Computed properties of BaMn2Pb2 (I4/mmm)

This crystal was modelled from BaMn2Sn2 (I4/mmm) by replacing Sn by Pb.

Our DFT code relaxed the cell in PBEsol, with our DFT code's soft PAW datasets, plane waves to 420 eV, Gaussian smearing of 0.1 eV. That geometry also served for the hybrid HSE06 (our DFT code). A copy was also relaxed with the machine-learned potential PET-OMat-S and r2SCAN (VASP).

Computing times, on virtual CPUs of a shared AMD EPYC server
Method | k-points | One run
PBEsol (our DFT code) | 8×8×8 | 80 s on 1 CPU
r2SCAN (VASP) | 8×8×8 | not given
HSE06 (our DFT code) | 7×7×7 | 3.3 min on 8 CPUs
HSEsol (our DFT code) | 7×7×7 | 2 min on 8 CPUs
PET-OMat-S | n/a | under 1 s on 1 CPU
PBEsol+DMFT (w2dynamics) | 8×8×8 | not given
One run is the wall time to compute the 5-atom cell from scratch, at fixed geometry with those k-points, plus any analysis of its bands, orbitals and charges, which differs between methods. DMFT's k-points and times are for primitive cells, which can have fewer atoms, and one run covers its bands and all the iterations of its loop.

The formation energy's elemental references include antiferromagnetic fcc Mn. HSE06 tends to make a metal's bands too wide and its moments too large, so a GGA is often nearer to measurement. The density of states is a broadened average over interpolated bands, and can be 20% or more from the value at the Fermi level itself. Bulk BaMn2Pb2 was computed with one antiparallel order, which can lower its symmetry. At its relaxed geometry under PBEsol, the parallel order ends about 140 meV per magnetic atom higher, and no other order was tried.

The crystal is tetragonal, I4/mmm (No. 139), with a = 4.687 Å, c = 11.876 Å. Its sites are Mn 4d (0, 1/2, 1/4); Pb 4e (0, 0, 0.3687); Ba 2a (0, 0, 0).

Formation energy (eV/atom): PBEsol gives 0.073, PET-OMat-S gives 0.036, r2SCAN gives −0.323
Volume per atom (Å³): PBEsol gives 26.09, PET-OMat-S gives 28.36, r2SCAN gives 28.27
Density of states at E_F (states/eV per atom): PBEsol gives 0.41, HSE06 gives 0.17, r2SCAN gives 0.26
Highest phonon at Γ (cm⁻¹): PBEsol gives 190, PET-OMat-S gives 169

It has no band gap in PBEsol. It has none in HSE06 or HSEsol either. OFR2 in the program VASP has no result, as it failed a test of convergence. Dynamical mean-field theory (PBEsol+DMFT in w2dynamics; U = 6 eV and J = 0.76 eV on Mn d) describes the paramagnet at 600 K. Such results depend on U and J. The paramagnet is a metal whose carriers scatter strongly off the large moments of Mn, so no mass enhancement is given. It has unscreened d moments of up to 3.7 μB.

At 0 K, PBEsol finds it unstable, with imaginary vibration at the zone centre (down to 28i cm⁻¹). In PBEsol it is unstable against its elements.